Computed properties of La2AsO2 (I4/mmm)

This crystal was modelled from La2BiO2 (I4/mmm) by replacing Bi by As.

The geometry is from PBEsol (VASP, 520 eV cutoff) under symmetry constraints. Values from the machine-learned potential MACE-MPA-0 follow a separate relaxation.

Computing times, on virtual CPUs of a shared server
Method | k-points | One run
PBEsol (VASP) | 9×9×9 | 1.9 min on 1 CPU
SCAN (VASP) | 9×9×9 | 8 min on 1 CPU
MACE-MPA-0 | n/a | under 1 s on 1 CPU
One run is the wall time to compute the 5-atom cell from scratch, at fixed geometry with those k-points, plus any analysis of its bands, orbitals and charges, which differs between methods.

The density of states is a broadened average over interpolated bands, and can be 20% or more from the value at the Fermi level itself. The orbitals' densities at the program's own Fermi level add up to more than the PBEsol density of states. Two such values in three are over 10% too low, and some by half.

data_La2AsO2
_symmetry_space_group_name_H-M 'I4/mmm'
_symmetry_Int_Tables_number 139
_cell_length_a 3.94
_cell_length_b 3.94
_cell_length_c 13.362
_cell_angle_alpha 90
_cell_angle_beta 90
_cell_angle_gamma 90
loop_
_atom_site_label
_atom_site_fract_x
_atom_site_fract_y
_atom_site_fract_z
O1 0 0.5 0.25
La1 0 0 0.3437
As1 0 0 0

At 0 K, MACE-MPA-0 finds it unstable, with imaginary vibration at the zone centre (down to 35i cm⁻¹).

Formation energy (eV/atom): PBEsol gives −2.723, MACE-MPA-0 gives −2.788
Volume per atom (Å³): PBEsol gives 20.75, MACE-MPA-0 gives 20.59
Bulk modulus (GPa): MACE-MPA-0 gives 96
Density of states at E_F (states/eV per atom): PBEsol gives 0.23

It has no band gap in PBEsol, and the states at the Fermi level are mainly As p.